Relaxed structures: TaWC2

In TaWC2, every C atom was replaced by Si or Ge. Each began in the structure of TaWC2, and the atoms and the lattice relaxed within its symmetry.

TaWC2 (P4/mmm), unstable to distortion according to a learned potential, relaxed in PBE (VASP):
{"group": "P4/mmm", "cell": {"a": 3.128, "c": 4.44}, "sites": [["C", "1b", 0, 0, 0.5], ["C", "1c", 0.5, 0.5, 0], ["Ta", "1a", 0, 0, 0], ["W", "1d", 0.5, 0.5, 0.5]]}

TaWSi2 (P4/mmm), unstable to distortion according to a learned potential, relaxed in PBEsol (GPAW):
{"group": "P4/mmm", "cell": {"a": 3.57, "c": 5.041}, "sites": [["Si", "1b", 0, 0, 0.5], ["Si", "1c", 0.5, 0.5, 0], ["Ta", "1a", 0, 0, 0], ["W", "1d", 0.5, 0.5, 0.5]]}

TaWGe2 (P4/mmm), unstable to distortion according to a learned potential, relaxed in PBEsol (GPAW):
{"group": "P4/mmm", "cell": {"a": 3.645, "c": 5.151}, "sites": [["Ge", "1b", 0, 0, 0.5], ["Ge", "1c", 0.5, 0.5, 0], ["Ta", "1a", 0, 0, 0], ["W", "1d", 0.5, 0.5, 0.5]]}

TaWGe2 (P4/mmm), unstable to distortion according to a learned potential, relaxed in r2SCAN (VASP):
{"group": "P4/mmm", "cell": {"a": 3.662, "c": 5.171}, "sites": [["Ge", "1b", 0, 0, 0.5], ["Ge", "1c", 0.5, 0.5, 0], ["Ta", "1a", 0, 0, 0], ["W", "1d", 0.5, 0.5, 0.5]]}
